FePt3Pd2 (Pmmm)

This crystal was built from FePt3Ni2 (Pmmm; itself made from NiPt by substitution) by replacing Ni by Pd.

Structure relaxed by PBE in the program VASP. Relaxed separately: the machine-learned potential MACE-MPA-0.

Computing times, on virtual CPUs of a shared server
Method | k-points | One run
PBE (VASP) | 11×8×2 | 3.2 min on 16 CPUs
MACE-MPA-0 | n/a | under 1 s on 1 CPU
One run is the wall time to compute the 12-atom cell from scratch, at fixed geometry with those k-points, plus any analysis of its bands, orbitals and charges, which differs between methods.

The density of states is a broadened average over interpolated bands, and can be 20% or more from the value at the Fermi level itself. The spins were started parallel, and another order may lie lower. A review of the runs doubts the density of states, as the average over energy may be far from the value at the Fermi level itself, and can even change the other way.

Property | Method and value
Formation energy (eV/atom) | PBE gives −0.109, MACE-MPA-0 gives −0.118
Spin moment per atom (μB) | PBE gives 0.66
Volume per atom (Å³) | PBE gives 14.99, MACE-MPA-0 gives 15.04
Bulk modulus (GPa) | MACE-MPA-0 gives 209
Density of states within 0.4 eV of E_F (states/eV per atom) | PBE gives 1.19

It has no band gap in PBE, and the states at the Fermi level are mainly Pt d and Pd d.

At 0 K, MACE-MPA-0 finds no imaginary vibration in a supercell of 48 atoms.

The crystal is orthorhombic (Pmmm). Its primitive cell in POSCAR format:
FePt3Pd2
1.0
-2.769 0 0
0 -3.8779 0
0 0 16.7487
Fe Pd Pt
2 4 6
Direct
0.5 0.5 0.4163
0.5 0.5 0.5837
0.5 0.5 0.9147
0.5 0.5 0.0853
0.5 0.5 0.2549
0.5 0.5 0.7451
0 0 0.83
0 0 0
0 0 0.17
0 0 0.3406
0 0 0.5
0 0 0.6594